Relaxed structures: LaAlO3

Biaxial strain was applied to LaAlO3 in the (001) plane. Positive strain is tensile. The atoms and the rest of the lattice relaxed, so that the only stress is the imposed one.

LaAlO3 (Imma), -1% biaxial strain in the (001) plane, relaxed in PBEsol (Quantum ESPRESSO):
{"group": "Imma", "cell": {"a": 5.291, "b": 7.472, "c": 5.399}, "sites": [["Al", "4b", 0, 0, 0.5], ["La", "4e", 0, 0.25, 0.9999], ["O", "4e", 0, 0.25, 0.4558], ["O", "8g", 0.25, 0.0224, 0.75]]}

LaAlO3 (Imma), -2% biaxial strain in the (001) plane, relaxed in PBEsol (Quantum ESPRESSO):
{"group": "Imma", "cell": {"a": 5.238, "b": 7.397, "c": 5.432}, "sites": [["Al", "4b", 0, 0, 0.5], ["La", "4e", 0, 0.25, 0.0011], ["O", "4e", 0, 0.25, 0.4551], ["O", "8g", 0.25, 0.0224, 0.75]]}

LaAlO3 (Imma), -3% biaxial strain in the (001) plane, relaxed in PBEsol (Quantum ESPRESSO):
{"group": "Imma", "cell": {"a": 5.185, "b": 7.321, "c": 5.468}, "sites": [["Al", "4b", 0, 0, 0.5], ["La", "4e", 0, 0.25, 0.0024], ["O", "4e", 0, 0.25, 0.4538], ["O", "8g", 0.25, 0.0227, 0.75]]}

LaAlO3 (Imma), -3% biaxial strain in the (001) plane, other dimensions held, relaxed in PBEsol (Quantum ESPRESSO):
{"group": "Imma", "cell": {"a": 5.185, "b": 7.321, "c": 5.369}, "sites": [["Al", "4b", 0, 0, 0.5], ["La", "4e", 0, 0.25, 0.0014], ["O", "4e", 0, 0.25, 0.4599], ["O", "8g", 0.25, 0.0198, 0.75]]}
